Relaxed structures: Pb2GeSiP4

In Pb2GeSiP4, every Pb atom was replaced by Zn, Cd or Sn. Each began in the structure of Pb2GeSiP4, and the atoms and the lattice relaxed within its symmetry.

Pb2GeSiP4 (I-4), unstable to distortion according to a learned potential, relaxed in PBEsol (VASP):
{"group": "I-4", "cell": {"a": 6.747, "c": 7.848}, "sites": [["Ge", "2b", 0, 0, 0.5], ["P", "8g", 0.1751, 0.2545, 0.3685], ["Pb", "2a", 0, 0, 0], ["Pb", "2d", 0, 0.5, 0.75], ["Si", "2c", 0, 0.5, 0.25]]}

Cd2GeSiP4 (I-4), relaxed in PBEsol (VASP):
{"group": "I-4", "cell": {"a": 5.685, "c": 10.671}, "sites": [["Cd", "2a", 0, 0, 0], ["Cd", "2d", 0, 0.5, 0.75], ["Ge", "2b", 0, 0, 0.5], ["P", "8g", 0.2132, 0.2561, 0.372], ["Si", "2c", 0, 0.5, 0.25]]}

Sn2GeSiP4 (I-4), unstable to distortion according to a learned potential, relaxed in PBEsol (VASP):
{"group": "I-4", "cell": {"a": 6.606, "c": 7.751}, "sites": [["Ge", "2b", 0, 0, 0.5], ["P", "8g", 0.1913, 0.2569, 0.3702], ["Si", "2c", 0, 0.5, 0.25], ["Sn", "2a", 0, 0, 0], ["Sn", "2d", 0, 0.5, 0.75]]}

Cd2GeSiP4 (I-4), held on the lattice of Pb2GeSiP4, relaxed in r2SCAN (VASP):
{"group": "I-4", "cell": {"a": 6.733, "c": 8.204}, "sites": [["Cd", "2a", 0, 0, 0], ["Cd", "2d", 0, 0.5, 0.75], ["Ge", "2b", 0, 0, 0.5], ["P", "8g", 0.1903, 0.2584, 0.3718], ["Si", "2c", 0, 0.5, 0.25]]}

Cd2GeSiP4 (I-4), held on the lattice of Pb2GeSiP4, relaxed in PBEsol (VASP):
{"group": "I-4", "cell": {"a": 6.747, "c": 7.848}, "sites": [["Cd", "2a", 0, 0, 0], ["Cd", "2d", 0, 0.5, 0.75], ["Ge", "2b", 0, 0, 0.5], ["P", "8g", 0.1942, 0.2586, 0.3717], ["Si", "2c", 0, 0.5, 0.25]]}
